Trigonal Zr3TeS5 from first principles

Zr3TeS5 was modelled from ZrTe2 (P-3m1) by replacing 83.3% of the Te by S in an ordered pattern.

Method
We optimised the atoms and lattice with plane-wave r2SCAN+D3(BJ) in VASP, keeping the symmetry. We then ran the hybrid HSE06+D3(BJ) (VASP) on the result. For comparison we relaxed it with rev-vdW-DF2 (VASP).

Computing times, on virtual CPUs of a shared Intel Xeon server
Method | k-points | One run
r2SCAN+D3(BJ) (VASP) | 5×5×5 | not given
r2SCAN+D3(BJ) (GPAW) | 5×5×5 | 8.1 min on 8 CPUs
rev-vdW-DF2 (VASP) | 5×5×5 | not given
LAK (VASP) | 5×5×5 | not given
HSE06+D3(BJ) (VASP) | 3×3×3 | not given
HSEsol (VASP) | 3×3×3 | not given
One run is the wall time to compute the 9-atom cell from scratch, at fixed geometry with those k-points, plus any analysis of its bands, orbitals and charges, which differs between methods.

Spin-orbit coupling is left out of the properties listed below, though the crystal holds Te.

Structure
The crystal is trigonal (P31m). Its primitive cell in fractional coordinates:
a, b, c = 6.176, 6.445, 6.445 Å; α, β, γ = 120°, 90°, 90°
Zr 0.9894 0.0078 0.0078
Zr 0.9894 0.3255 0.6667
Zr 0.9894 0.6667 0.3255
S 0.7635 0.9942 0.6667
S 0.7635 0.3391 0.3391
S 0.7635 0.6667 0.9942
S 0.2229 0.3333 0
S 0.2229 0 0.3333
Te 0.2956 0.6667 0.6667

Properties
Property | Method and value
Band gap (eV) | r2SCAN+D3(BJ) gives 0.90, HSE06+D3(BJ) gives 1.33, rev-vdW-DF2 gives 0.49
Volume per atom (Å³) | r2SCAN+D3(BJ) gives 24.68, rev-vdW-DF2 gives 24.24
Harmonic-mean electron mass (m_e) | r2SCAN+D3(BJ) gives 0.643, rev-vdW-DF2 gives 0.560
Harmonic-mean hole mass (m_e) | r2SCAN+D3(BJ) gives 0.70, rev-vdW-DF2 gives 0.57

In r2SCAN+D3(BJ) the gap is indirect; the valence edge is mainly S p and Te p; the conduction edge is mainly Zr d. VdW-DF2 in the program VASP disagrees on the volume per atom, giving 27.25 Å³.

Stability
Its r2SCAN+D3(BJ) energy of mixing from ZrTe2 and ZrS2 in the P-3m1 structure is +14 meV/atom.